Relaxed structures: InAlO3

In InAlO3 at 6 GPa, every O atom was replaced by S or Se. Each began in the structure of InAlO3, and the atoms and the lattice relaxed at 6 GPa within its symmetry.

InAlS3 (P63/mmc), at 6 GPa, relaxed in PBE (VASP):
{"group": "P6_3/mmc", "cell": {"a": 3.891, "c": 15.062}, "sites": [["Al", "2c", "1/3", "2/3", 0.25], ["In", "2a", 0, 0, 0], ["S", "2b", 0, 0, 0.25], ["S", "4f", "1/3", "2/3", 0.0903]]}

InAlSe3 (P63/mmc), at 6 GPa, relaxed in PBE (VASP):
{"group": "P6_3/mmc", "cell": {"a": 4.097, "c": 15.849}, "sites": [["Al", "2c", "1/3", "2/3", 0.25], ["In", "2a", 0, 0, 0], ["Se", "2b", 0, 0, 0.25], ["Se", "4f", "1/3", "2/3", 0.0899]]}
